Relaxed structures: BaSi6N8

In BaSi6N8, one N atom in 16 (site 3 of 3) was replaced by C or S. All runs used one cell of 30 atoms, in which the atoms and the lattice relaxed.

BaSi6N8 (Imm2), relaxed in PBE (GPAW):
{"group": "Imm2", "cell": {"a": 8.018, "b": 9.44, "c": 4.886}, "sites": [["Ba", "2b", 0, 0.5, 0.8347], ["N", "4c", 0.214, 0.5, 0.2895], ["N", "4d", 0, 0.1832, 0.6983], ["N", "8e", 0.1799, 0.201, 0.2003], ["Si", "4d", 0, 0.1279, 0.3536], ["Si", "8e", 0.2012, 0.1606, 0.8481]]}

BaSi6N8 (Imm2), relaxed in LAK (VASP):
{"group": "Imm2", "cell": {"a": 7.953, "b": 9.369, "c": 4.856}, "sites": [["Ba", "2b", 0, 0.5, 0.8369], ["N", "4c", 0.2165, 0.5, 0.2943], ["N", "4d", 0, 0.1821, 0.697], ["N", "8e", 0.1789, 0.2025, 0.1984], ["Si", "4d", 0, 0.1292, 0.3527], ["Si", "8e", 0.2009, 0.1609, 0.8481]]}

C substituting for N (site 3 of 3) in BaSi6N8 (Imm2), 1 in 16, spin-polarized, relaxed in PBE (GPAW):
30
Lattice="-4.7684 2.451 3.9928 -4.7684 -2.451 -3.9928 0 -4.8995 7.9841" pbc="T T T"
N -6.596 -0.995 -1.46
N -2.941 -0.995 -1.46
Si -5.971 -1.74 0.016
Si -3.566 -1.74 0.016
N -6.725 -0.993 1.429
N -2.812 -0.993 1.429
Si -6.299 -4.165 1.61
Si -3.237 -4.165 1.61
Si -6.375 0.735 1.608
Si -3.162 0.735 1.608
C -4.768 1.18 2.226
N -4.768 -3.898 2.284
Si -8.02 -1.727 2.381
Si -1.517 -1.727 2.381
N -7.613 -3.442 2.561
N -1.924 -3.442 2.561
Ba -4.768 -6.45 4.028
Ba -4.768 -1.677 4.007
N -7.811 -0.977 3.99
N -1.726 -0.977 3.99
N -7.6 -3.43 5.427
N -1.937 -3.43 5.427
N -4.768 -3.819 5.729
N -4.768 0.987 5.678
Si -6.292 -4.152 6.379
Si -3.244 -4.152 6.379
N -6.539 -3.418 7.983
N -2.998 -3.418 7.983
Si -5.985 -1.741 7.997
Si -3.552 -1.741 7.997

C substituting for N (site 3 of 3) in BaSi6N8 (Imm2), 1 in 16, spin-polarized, relaxed in LAK (VASP):
30
Lattice="-4.733 2.4351 3.9646 -4.733 -2.4351 -3.9646 0 -4.869 7.9285" pbc="T T T"
N -6.559 -0.979 -1.443
N -2.907 -0.979 -1.443
Si -5.94 -1.725 0.013
Si -3.527 -1.725 0.013
N -6.691 -0.977 1.407
N -2.775 -0.977 1.407
Si -6.255 -4.139 1.594
Si -3.211 -4.139 1.594
Si -6.335 0.731 1.591
Si -3.131 0.731 1.591
N -4.733 -3.893 2.244
C -4.733 1.124 2.225
Si -7.956 -1.714 2.366
Si -1.51 -1.714 2.366
N -7.54 -3.41 2.55
N -1.926 -3.41 2.55
Ba -4.733 -6.422 4.002
Ba -4.733 -1.676 3.979
N -7.759 -0.965 3.961
N -1.708 -0.965 3.961
N -7.533 -3.402 5.383
N -1.933 -3.402 5.383
N -4.733 -3.812 5.705
N -4.733 0.958 5.666
Si -6.247 -4.124 6.337
Si -3.219 -4.124 6.337
N -6.475 -3.39 7.928
N -2.991 -3.39 7.928
Si -5.956 -1.723 7.938
Si -3.51 -1.723 7.938

S substituting for N (site 3 of 3) in BaSi6N8 (Imm2), 1 in 16, spin-polarized, relaxed in PBE (GPAW):
30
Lattice="-4.771 2.4762 4.0338 -4.771 -2.4762 -4.0338 0 -4.9212 8.0486" pbc="T T T"
N -6.568 -1.011 -1.51
N -2.974 -1.011 -1.51
Si -5.95 -1.767 -0.011
Si -3.592 -1.767 -0.011
N -6.755 -1.028 1.393
N -2.787 -1.028 1.393
Si -6.522 0.684 1.519
Si -3.02 0.684 1.519
Si -6.308 -4.199 1.572
Si -3.234 -4.199 1.572
N -4.771 -3.919 2.26
Si -8.036 -1.758 2.419
Si -1.506 -1.758 2.419
N -7.611 -3.478 2.57
N -1.931 -3.478 2.57
S -4.771 1.101 2.651
N -7.747 -0.972 4.007
N -1.795 -0.972 4.007
Ba -4.771 -6.153 4.121
Ba -4.771 -1.741 4.084
N -7.609 -3.459 5.467
N -1.933 -3.459 5.467
N -4.771 -3.825 5.799
N -4.771 1.034 5.779
Si -6.3 -4.17 6.449
Si -3.242 -4.17 6.449
N -6.577 -3.409 8.036
N -2.965 -3.409 8.036
Si -5.977 -1.713 8.056
Si -3.565 -1.713 8.056

S substituting for N (site 3 of 3) in BaSi6N8 (Imm2), 1 in 16, spin-polarized, relaxed in LAK (VASP) (doubtful):
30
Lattice="-4.7428 2.4572 4 -4.7428 -2.4572 -4 0 -4.9027 7.993" pbc="T T T"
N -6.552 -1 -1.505
N -2.933 -1 -1.505
Si -5.901 -1.733 -0.016
Si -3.584 -1.733 -0.016
N -6.736 -1.017 1.373
N -2.75 -1.017 1.373
Si -6.465 0.669 1.491
Si -3.02 0.669 1.491
Si -6.283 -4.164 1.567
Si -3.203 -4.164 1.567
N -4.743 -3.937 2.212
Si -7.972 -1.739 2.404
Si -1.514 -1.739 2.404
N -7.54 -3.441 2.575
N -1.945 -3.441 2.575
S -4.743 1.083 2.623
N -7.712 -0.97 3.982
N -1.773 -0.97 3.982
Ba -4.743 -6.147 4.104
Ba -4.743 -1.755 4.051
N -7.539 -3.429 5.424
N -1.947 -3.429 5.424
N -4.743 -3.822 5.773
N -4.743 0.956 5.78
Si -6.256 -4.163 6.409
Si -3.229 -4.163 6.409
N -6.532 -3.387 7.977
N -2.953 -3.387 7.977
Si -5.99 -1.718 8
Si -3.496 -1.718 8
